Relaxed structures: Mg2Hg3STe4

In Mg2Hg3STe4, every S atom was replaced by O or Se. Each began in the structure of Mg2Hg3STe4, and the atoms and the lattice relaxed within its symmetry.

Mg2Hg3STe4 (R3m), relaxed in r2SCANh (our DFT code):
{"group": "R3m", "cell": {"a": 4.526, "c": 55.08}, "sites": [["Hg", "3a", 0, 0, 0.0996], ["Hg", "3a", 0, 0, 0.2959], ["Hg", "3a", 0, 0, 0.904], ["Mg", "3a", 0, 0, 0.5026], ["Mg", "3a", 0, 0, 0.6983], ["S", "3a", 0, 0, 0.2493], ["Te", "3a", 0, 0, 0.0484], ["Te", "3a", 0, 0, 0.4518], ["Te", "3a", 0, 0, 0.6476], ["Te", "3a", 0, 0, 0.8525]]}

Mg2Hg3STe4 (R3m), relaxed in vdW-DF-cx (SIESTA):
{"group": "R3m", "cell": {"a": 4.488, "c": 55.051}, "sites": [["Hg", "3a", 0, 0, 0.0997], ["Hg", "3a", 0, 0, 0.2949], ["Hg", "3a", 0, 0, 0.9054], ["Mg", "3a", 0, 0, 0.5027], ["Mg", "3a", 0, 0, 0.6974], ["S", "3a", 0, 0, 0.2489], ["Te", "3a", 0, 0, 0.0488], ["Te", "3a", 0, 0, 0.4518], ["Te", "3a", 0, 0, 0.6467], ["Te", "3a", 0, 0, 0.8537]]}

Mg2Hg3OTe4 (R3m), unstable to distortion according to a learned potential, relaxed in PBEsol (our DFT code):
{"group": "R3m", "cell": {"a": 4.428, "c": 53.7}, "sites": [["Hg", "3a", 0, 0, 0.0996], ["Hg", "3a", 0, 0, 0.2896], ["Hg", "3a", 0, 0, 0.9086], ["Mg", "3a", 0, 0, 0.5054], ["Mg", "3a", 0, 0, 0.6957], ["O", "3a", 0, 0, 0.249], ["Te", "3a", 0, 0, 0.0478], ["Te", "3a", 0, 0, 0.4535], ["Te", "3a", 0, 0, 0.6439], ["Te", "3a", 0, 0, 0.8568]]}

Mg2Hg3SeTe4 (R3m), relaxed in r2SCAN (our DFT code):
{"group": "R3m", "cell": {"a": 4.576, "c": 55.572}, "sites": [["Hg", "3a", 0, 0, 0.0976], ["Hg", "3a", 0, 0, 0.7023], ["Hg", "3a", 0, 0, 0.9003], ["Mg", "3a", 0, 0, 0.3007], ["Mg", "3a", 0, 0, 0.4983], ["Se", "3a", 0, 0, 0.7505], ["Te", "3a", 0, 0, 0.1491], ["Te", "3a", 0, 0, 0.3512], ["Te", "3a", 0, 0, 0.5488], ["Te", "3a", 0, 0, 0.9514]]}

Mg2Hg3SeTe4 (R3m), relaxed in PBEsol (our DFT code):
{"group": "R3m", "cell": {"a": 4.542, "c": 55.227}, "sites": [["Hg", "3a", 0, 0, 0.0998], ["Hg", "3a", 0, 0, 0.2975], ["Hg", "3a", 0, 0, 0.9026], ["Mg", "3a", 0, 0, 0.5017], ["Mg", "3a", 0, 0, 0.6992], ["Se", "3a", 0, 0, 0.2495], ["Te", "3a", 0, 0, 0.0488], ["Te", "3a", 0, 0, 0.451], ["Te", "3a", 0, 0, 0.6486], ["Te", "3a", 0, 0, 0.8512]]}

Mg2Hg3SeTe4 (R3m), relaxed in r2SCANh (our DFT code):
{"group": "R3m", "cell": {"a": 4.561, "c": 55.482}, "sites": [["Hg", "3a", 0, 0, 0.0997], ["Hg", "3a", 0, 0, 0.2977], ["Hg", "3a", 0, 0, 0.9024], ["Mg", "3a", 0, 0, 0.5017], ["Mg", "3a", 0, 0, 0.6993], ["Se", "3a", 0, 0, 0.2495], ["Te", "3a", 0, 0, 0.0487], ["Te", "3a", 0, 0, 0.4512], ["Te", "3a", 0, 0, 0.6488], ["Te", "3a", 0, 0, 0.851]]}

Mg2Hg3SeTe4 (R3m), relaxed in vdW-DF-cx (SIESTA):
{"group": "R3m", "cell": {"a": 4.539, "c": 55.203}, "sites": [["Hg", "3a", 0, 0, 0.0999], ["Hg", "3a", 0, 0, 0.2975], ["Hg", "3a", 0, 0, 0.9032], ["Mg", "3a", 0, 0, 0.5017], ["Mg", "3a", 0, 0, 0.6986], ["Se", "3a", 0, 0, 0.2494], ["Te", "3a", 0, 0, 0.0489], ["Te", "3a", 0, 0, 0.451], ["Te", "3a", 0, 0, 0.6479], ["Te", "3a", 0, 0, 0.8518]]}

Mg2Hg3SeTe4 (R3m), held on the lattice of Mg2Hg3STe4, relaxed in r2SCAN (our DFT code):
{"group": "R3m", "cell": {"a": 4.54, "c": 55.202}, "sites": [["Hg", "3a", 0, 0, 0.0997], ["Hg", "3a", 0, 0, 0.2977], ["Hg", "3a", 0, 0, 0.9024], ["Mg", "3a", 0, 0, 0.5017], ["Mg", "3a", 0, 0, 0.6993], ["Se", "3a", 0, 0, 0.2494], ["Te", "3a", 0, 0, 0.0486], ["Te", "3a", 0, 0, 0.4513], ["Te", "3a", 0, 0, 0.6489], ["Te", "3a", 0, 0, 0.8509]]}

Mg2Hg3SeTe4 (R3m), held on the lattice of Mg2Hg3STe4, relaxed in PBEsol (our DFT code):
{"group": "R3m", "cell": {"a": 4.501, "c": 54.938}, "sites": [["Hg", "3a", 0, 0, 0.0997], ["Hg", "3a", 0, 0, 0.2974], ["Hg", "3a", 0, 0, 0.9026], ["Mg", "3a", 0, 0, 0.5017], ["Mg", "3a", 0, 0, 0.6992], ["Se", "3a", 0, 0, 0.2494], ["Te", "3a", 0, 0, 0.0488], ["Te", "3a", 0, 0, 0.4512], ["Te", "3a", 0, 0, 0.6487], ["Te", "3a", 0, 0, 0.8513]]}

Mg2Hg3SeTe4 (R3m), held on the lattice of Mg2Hg3STe4, relaxed in r2SCANh (our DFT code):
{"group": "R3m", "cell": {"a": 4.526, "c": 55.08}, "sites": [["Hg", "3a", 0, 0, 0.0976], ["Hg", "3a", 0, 0, 0.7023], ["Hg", "3a", 0, 0, 0.9003], ["Mg", "3a", 0, 0, 0.3007], ["Mg", "3a", 0, 0, 0.4983], ["Se", "3a", 0, 0, 0.7506], ["Te", "3a", 0, 0, 0.149], ["Te", "3a", 0, 0, 0.3512], ["Te", "3a", 0, 0, 0.5487], ["Te", "3a", 0, 0, 0.9514]]}
